Computed properties of KGaCl2Br2 (C2/m)

This crystal was built from TlGaCl2Br2 (C2/m; itself made from CdCl2 by substitution) by replacing Tl by K.

How was it computed?
The geometry is from rev-vdW-DF2 (VASP, 450 eV cutoff) under symmetry constraints. Single-point runs followed with the hybrid HSE06@PBE (GPAW) and LDA (GPAW).

Computing times, on virtual CPUs of a shared server
Method | k-points | One run
rev-vdW-DF2 (VASP) | 7×7×3 | not given
LDA (GPAW) | 7×7×3 | 2.1 min on 2 CPUs
HSE06@PBE (GPAW) | 4×4×2 | 2.1 min on 2 CPUs
One run is the wall time to compute the 6-atom cell from scratch, at fixed geometry with those k-points, plus any analysis of its bands, orbitals and charges, which differs between methods.

A machine-learned potential finds that this structure, once disturbed, distorts and gains at least 114 meV per atom. The formation energy's elemental references include the Br2 molecule.

Where are the atoms?
data_KGaCl2Br2
_symmetry_space_group_name_H-M 'C2/m'
_symmetry_Int_Tables_number 12
_cell_length_a 11.592
_cell_length_b 3.774
_cell_length_c 7.955
_cell_angle_alpha 90
_cell_angle_beta 110.94
_cell_angle_gamma 90
loop_
_atom_site_label
_atom_site_fract_x
_atom_site_fract_y
_atom_site_fract_z
Cl1 0.3846 0 0.0775
Ga1 0 0 0
Br1 0.1498 0 0.3083
K1 0 0.5 0.5

Ga has 2 Br at 2.45 and 4 Cl at 2.51 Å.

What does the calculation predict?
Property | Method and value
Band gap (eV) | rev-vdW-DF2 gives 1.63, HSE06@PBE gives 2.81, LDA gives 1.49
Formation energy (eV/atom) | rev-vdW-DF2 gives −1.373
Volume per atom (Å³) | rev-vdW-DF2 gives 27.08

In rev-vdW-DF2 the gap is direct; the valence edge is mainly Br p.